Relaxed structures: YVO3

A uniaxial stress strained YVO3 along [010]. Positive strain is tensile. Indices refer to the conventional cell of the ordered crystal (Imma). The atoms and the rest of the lattice relaxed, so that the only stress is the imposed one.

YVO3 (Imma), -2% uniaxial strain along [010], spin-polarized, relaxed in PBEsol (VASP):
{"group": "Imma", "cell": {"a": 5.384, "b": 7.529, "c": 5.394}, "sites": [["O", "4e", 0, 0.25, 0.615], ["O", "8g", 0.25, 0.0637, 0.25], ["V", "4b", 0, 0, 0.5], ["Y", "4e", 0, 0.25, 0.0234]]}

YVO3 (Imma), -1% uniaxial strain along [010], spin-polarized, relaxed in PBEsol (VASP):
{"group": "Imma", "cell": {"a": 5.373, "b": 7.606, "c": 5.377}, "sites": [["O", "4e", 0, 0.25, 0.8857], ["O", "8g", 0.25, 0.0643, 0.25], ["V", "4a", 0, 0, 0], ["Y", "4e", 0, 0.25, 0.4764]]}

YVO3 (Imma), +1% uniaxial strain along [010], spin-polarized, relaxed in PBEsol (VASP):
{"group": "Imma", "cell": {"a": 5.352, "b": 7.759, "c": 5.342}, "sites": [["O", "4e", 0, 0.25, 0.887], ["O", "8g", 0.25, 0.0653, 0.25], ["V", "4a", 0, 0, 0], ["Y", "4e", 0, 0.25, 0.4758]]}

YVO3 (Imma), +2% uniaxial strain along [010], spin-polarized, relaxed in PBEsol (VASP):
{"group": "Imma", "cell": {"a": 5.343, "b": 7.836, "c": 5.325}, "sites": [["O", "4e", 0, 0.25, 0.8876], ["O", "8g", 0.25, 0.0659, 0.25], ["V", "4a", 0, 0, 0], ["Y", "4e", 0, 0.25, 0.4754]]}

YVO3 (Imma), +2% uniaxial strain along [010], other dimensions held, spin-polarized, relaxed in PBEsol (VASP):
{"group": "Imma", "cell": {"a": 5.362, "b": 7.836, "c": 5.36}, "sites": [["O", "4e", 0, 0.25, 0.8865], ["O", "8g", 0.25, 0.066, 0.25], ["V", "4a", 0, 0, 0], ["Y", "4e", 0, 0.25, 0.4751]]}
